Computed properties of Ca4Pd3PtIn2 (P1)

This crystal was built from Ca2Pt2In (C2/c) by replacing 75% of the Pt by Pd in an ordered pattern.

Method
Structure relaxed by r2SCAN in a DFT program. Relaxed separately: the hybrid HSE06, PBEsol and the machine-learned potential PET-OMAD-S.

Computing times, on virtual CPUs of a shared AMD EPYC server
Method | k-points | One run
r2SCAN | 7×7×5 | 2.9 min on 2 CPUs
PBEsol | 7×7×5 | 3.5 min on 1 CPU
r2SCAN+SOC | 7×7×5 | 3.6 min on 6 CPUs
HSE06 | 7×7×5 | 1.7 min on 12 CPUs
PET-OMAD-S | n/a | under 1 s on 1 CPU
One run is the wall time to compute the 10-atom cell from scratch, at fixed geometry with those k-points, plus any analysis of its bands, orbitals and charges, which differs between methods.

HSE06 tends to make a metal's bands too wide and its moments too large, so a GGA is often nearer to measurement. The density of states is a broadened average over interpolated bands, and can be 20% or more from the value at the Fermi level itself.

Structure
The crystal is triclinic (P1). Its primitive cell in extended XYZ format, in Å:
10
Lattice="-2.8481 -1.2797 4.9009 2.867 -1.288 4.9097 -0.0119 8.1503 -0.0071" pbc="T T T"
Ca 0.837 4.883 1.463
Ca -0.82 0.69 8.352
Ca 0.844 4.736 8.331
Ca 2.013 -0.421 6.356
In 0.87 4.83 4.919
In -0.855 0.753 4.896
Pd -0.79 -1.605 6.212
Pd 0.781 7.174 3.581
Pd -0.782 3.12 3.583
Pt 0.802 2.465 6.234

Properties
Property | Method and value
Formation energy (eV/atom) | r2SCAN gives −0.828, HSE06 gives −0.864, PBEsol gives −0.752, PET-OMAD-S gives −0.747
Volume per atom (Å³) | r2SCAN gives 22.84, HSE06 gives 23.21, PBEsol gives 22.26, PET-OMAD-S gives 22.25
Bulk modulus (GPa) | r2SCAN gives 67, PBEsol gives 68, PET-OMAD-S gives 66
Density of states within 0.4 eV of E_F (states/eV per atom) | r2SCAN gives 0.38, HSE06 gives 0.32, PBEsol gives 0.41
Shear modulus (GPa) | r2SCAN gives 28, PBEsol gives 28, PET-OMAD-S gives 26
Debye temperature from elasticity (K) | r2SCAN gives 241, PBEsol gives 241, PET-OMAD-S gives 232

It has no band gap in r2SCAN. It has none in HSE06 either.

Stability
At 0 K, PBEsol finds no imaginary vibration at the zone centre.